Relaxed structures: In5PAs4

Biaxial strain was applied to In5PAs4 in the (001) plane. Positive strain is tensile. The atoms and the rest of the lattice relaxed, so that the only stress is the imposed one.

In5PAs4 (I-4m2), relaxed in optB86b-vdW (VASP):
{"group": "I-4m2", "cell": {"a": 4.318, "c": 30.411}, "sites": [["As", "4f", 0, 0.5, 0.0508], ["As", "4f", 0, 0.5, 0.6522], ["In", "2a", 0, 0, 0], ["In", "4e", 0, 0, 0.2028], ["In", "4e", 0, 0, 0.3984], ["P", "2c", 0, 0.5, 0.25]]}

In5PAs4 (I-4m2), +1.5% biaxial strain in the (001) plane, relaxed in PBE (Quantum ESPRESSO):
{"group": "I-4m2", "cell": {"a": 4.414, "c": 30.142}, "sites": [["As", "4f", 0, 0.5, 0.0508], ["As", "4f", 0, 0.5, 0.6522], ["In", "2a", 0, 0, 0], ["In", "4e", 0, 0, 0.2028], ["In", "4e", 0, 0, 0.3984], ["P", "2c", 0, 0.5, 0.25]]}

In5PAs4 (I-4m2), +3% biaxial strain in the (001) plane, relaxed in PBE (Quantum ESPRESSO):
{"group": "I-4m2", "cell": {"a": 4.479, "c": 29.641}, "sites": [["As", "4f", 0, 0.5, 0.0508], ["As", "4f", 0, 0.5, 0.6523], ["In", "2a", 0, 0, 0], ["In", "4e", 0, 0, 0.2029], ["In", "4e", 0, 0, 0.3984], ["P", "2c", 0, 0.5, 0.25]]}

In5PAs4 (I-4m2), +4.5% biaxial strain in the (001) plane, relaxed in PBE (Quantum ESPRESSO):
{"group": "I-4m2", "cell": {"a": 4.544, "c": 29.124}, "sites": [["As", "4f", 0, 0.5, 0.0508], ["As", "4f", 0, 0.5, 0.6523], ["In", "2a", 0, 0, 0], ["In", "4e", 0, 0, 0.2029], ["In", "4e", 0, 0, 0.3983], ["P", "2c", 0, 0.5, 0.25]]}

In5PAs4 (I-4m2), +4.5% biaxial strain in the (001) plane, relaxed in optB86b-vdW (VASP):
{"group": "I-4m2", "cell": {"a": 4.512, "c": 28.785}, "sites": [["As", "4f", 0, 0.5, 0.0508], ["As", "4f", 0, 0.5, 0.6524], ["In", "2a", 0, 0, 0], ["In", "4e", 0, 0, 0.203], ["In", "4e", 0, 0, 0.3983], ["P", "2c", 0, 0.5, 0.25]]}

In5PAs4 (I-4m2), +4.5% biaxial strain in the (001) plane, relaxed in r2SCAN+D3(BJ) (VASP):
{"group": "I-4m2", "cell": {"a": 4.466, "c": 28.549}, "sites": [["As", "4f", 0, 0.5, 0.0508], ["As", "4f", 0, 0.5, 0.6523], ["In", "2a", 0, 0, 0], ["In", "4e", 0, 0, 0.2029], ["In", "4e", 0, 0, 0.3984], ["P", "2c", 0, 0.5, 0.25]]}

In5PAs4 (I-4m2), +4.5% biaxial strain in the (001) plane, other dimensions held, relaxed in PBE (Quantum ESPRESSO):
{"group": "I-4m2", "cell": {"a": 4.544, "c": 30.639}, "sites": [["As", "4f", 0, 0.5, 0.0508], ["As", "4f", 0, 0.5, 0.6522], ["In", "2a", 0, 0, 0], ["In", "4e", 0, 0, 0.2028], ["In", "4e", 0, 0, 0.3984], ["P", "2c", 0, 0.5, 0.25]]}
